Computed properties of Mg3RhO6 (R-3)

Mg3RhO6 was derived from Mg3IrO6 (R-3) by replacing Ir by Rh.

How was it computed?
We optimised the atoms and lattice with plane-wave r2SCAN in VASP, keeping the symmetry. For comparison we relaxed it with the machine-learned potential PET-OMat-S.

Computing times, on virtual CPUs of a shared Intel Xeon server
Method | k-points | One run
r2SCAN (VASP) | 6×6×6 | not given
r2SCAN (GPAW) | 6×6×6 | 22 min on 8 CPUs
v2-sregTM (VASP) | 6×6×6 | not given
PET-OMat-S | n/a | under 1 s on 1 CPU
PBEsol+DMFT (w2dynamics) | 6×6×6 | not given
One run is the wall time to compute the 20-atom cell from scratch, at fixed geometry with those k-points, plus any analysis of its bands, orbitals and charges, which differs between methods. DMFT's k-points and times are for primitive cells, which can have fewer atoms, and one run covers its bands and all the iterations of its loop.

The density of states is a broadened average over interpolated bands, and can be 20% or more from the value at the Fermi level itself. A review of the runs doubts the density of states, band gap and formation energy, as a missing or small moment may come from starting with too little spin, or none.

Where are the atoms?
data_Mg3RhO6
_symmetry_space_group_name_H-M 'R-3'
_symmetry_Int_Tables_number 148
_cell_length_a 8.539
_cell_length_b 8.539
_cell_length_c 10.066
_cell_angle_alpha 90
_cell_angle_beta 90
_cell_angle_gamma 120
loop_
_atom_site_label
_atom_site_fract_x
_atom_site_fract_y
_atom_site_fract_z
O1 0.1881 0.1652 0.1169
O2 0.0199 0.1992 0.3972
Mg1 0.0425 0.2676 0.2045
Rh1 0 0 0
Rh2 0 0 0.5

What does the calculation predict?
Method | Formation energy (eV/atom) | Volume per atom (Å³) | Bulk modulus (GPa) | Density of states within 0.4 eV of E_F (states/eV per atom)
r2SCAN | −1.962 | 10.59 | n/a | 0.63
PET-OMat-S | n/a | 11.07 | 127 | n/a

It has no band gap in r2SCAN, and the states at the Fermi level are mainly Rh d and O p. The hybrid HSE06 in the program VASP has no result, as it failed a test of convergence. Dynamical mean-field theory (PBEsol+DMFT in w2dynamics; U = 4.5 eV and J = 0.67 eV on Rh d; a static U of 8 eV on O p) describes the paramagnet at 600 K. Such results depend on U and J, and some true Mott insulators stay metals. The paramagnet is a bad metal, in which d electrons of Rh scatter too strongly to form quasiparticles, so it has no mass enhancement. It has unscreened d moments of up to 1.8 μB.

What is known of its stability?
At 0 K, PET-OMat-S finds no imaginary vibration at the zone centre.